Relaxed structures: GaAlAsSb

In GaAlAsSb, every Al atom was replaced by B or In. Each began in the structure of GaAlAsSb, and the atoms and the lattice relaxed within its symmetry.

GaBAsSb (R3m), unstable to distortion according to a learned potential, relaxed in PBE (VASP):
{"group": "R3m", "cell": {"a": 3.322, "c": 25.638}, "sites": [["As", "3a", 0, 0, 0.8638], ["B", "3a", 0, 0, 0.5046], ["Ga", "3a", 0, 0, 0.9692], ["Sb", "3a", 0, 0, 0.4124]]}
